Relaxed structures: GaAl3B2N6

In GaAl3B2N6, a fraction x of the Al atoms was replaced by Sc. Every composition used one cell of 12 atoms with 3 of these sites, and the atoms and the lattice relaxed.

GaScAl2B2N6 (Cm), relaxed in PBE (VASP):
{"group": "Cm", "cell": {"a": 10.964, "b": 2.966, "c": 7.894, "beta": 99.71}, "sites": [["Al", "2a", 0.3142, 0, 0.9033], ["Al", "2a", 0.355, 0, 0.2993], ["B", "2a", 0.0282, 0, 0.384], ["B", "2a", 0.1794, 0.5, 0.6156], ["Ga", "2a", 0.1166, 0.5, 0.0868], ["N", "2a", 0.0294, 0.5, 0.2784], ["N", "2a", 0.1285, 0, 0.5474], ["N", "2a", 0.2367, 0, 0.0976], ["N", "2a", 0.2699, 0.5, 0.7654], ["N", "2a", 0.3913, 0.5, 0.433], ["N", "2a", 0.4868, 0, 0.8847], ["Sc", "2a", 0.464, 0.5, 0.7045]]}

GaSc2AlB2N6 (Cm), relaxed in PBE (VASP):
{"group": "Cm", "cell": {"a": 10.598, "b": 2.978, "c": 8.114, "beta": 99.69}, "sites": [["Al", "2a", 0.2953, 0, 0.8942], ["B", "2a", 0.036, 0, 0.3794], ["B", "2a", 0.1963, 0.5, 0.5876], ["Ga", "2a", 0.099, 0.5, 0.0804], ["N", "2a", 0.0225, 0.5, 0.2773], ["N", "2a", 0.1664, 0, 0.5024], ["N", "2a", 0.218, 0.5, 0.7647], ["N", "2a", 0.219, 0, 0.0855], ["N", "2a", 0.4221, 0.5, 0.4837], ["N", "2a", 0.4668, 0, 0.877], ["Sc", "2a", 0.025, 0, 0.7298], ["Sc", "2a", 0.3335, 0, 0.3381]]}

GaSc3B2N6 (Cm), unstable to distortion according to a learned potential, relaxed in PBE (VASP):
{"group": "Cm", "cell": {"a": 11.191, "b": 3.061, "c": 8.248, "beta": 99.76}, "sites": [["B", "2a", 0.0258, 0, 0.3834], ["B", "2a", 0.1896, 0.5, 0.596], ["Ga", "2a", 0.104, 0.5, 0.0904], ["N", "2a", 0.0171, 0.5, 0.2762], ["N", "2a", 0.1415, 0, 0.5221], ["N", "2a", 0.2127, 0, 0.1019], ["N", "2a", 0.276, 0.5, 0.7422], ["N", "2a", 0.4097, 0.5, 0.4635], ["N", "2a", 0.494, 0, 0.8772], ["Sc", "2a", 0.3125, 0, 0.9074], ["Sc", "2a", 0.3353, 0, 0.327], ["Sc", "2a", 0.4817, 0.5, 0.7128]]}
